Relaxed structures: Cu2NF

A uniaxial stress strained Cu2NF along [110]. Positive strain is tensile. The atoms and the rest of the lattice relaxed, so that the only stress is the imposed one.

Cu2NF (P-4m2), +1.2% uniaxial strain along [110], relaxed in PBE (VASP):
{"group": "C222", "cell": {"a": 4.12, "b": 4.209, "c": 5.597}, "sites": [["Cu", "4k", 0.25, 0.25, 0.2896], ["F", "2b", 0, 0.5, 0], ["N", "2c", 0, 0.5, 0.5]]}

Cu2NF (P-4m2), +2.4% uniaxial strain along [110], relaxed in PBE (VASP):
{"group": "C222", "cell": {"a": 4.081, "b": 4.259, "c": 5.593}, "sites": [["Cu", "4k", 0.25, 0.25, 0.2897], ["F", "2b", 0, 0.5, 0], ["N", "2c", 0, 0.5, 0.5]]}

Cu2NF (P-4m2), +3.6% uniaxial strain along [110], relaxed in PBE (VASP):
{"group": "C222", "cell": {"a": 4.041, "b": 4.308, "c": 5.588}, "sites": [["Cu", "4k", 0.25, 0.25, 0.2898], ["F", "2b", 0, 0.5, 0], ["N", "2c", 0, 0.5, 0.5]]}

Cu2NF (P-4m2), +3.6% uniaxial strain along [110], other dimensions held, relaxed in PBE (VASP):
{"group": "C222", "cell": {"a": 4.159, "b": 4.308, "c": 5.603}, "sites": [["Cu", "4k", 0.25, 0.25, 0.2918], ["F", "2b", 0, 0.5, 0], ["N", "2c", 0, 0.5, 0.5]]}
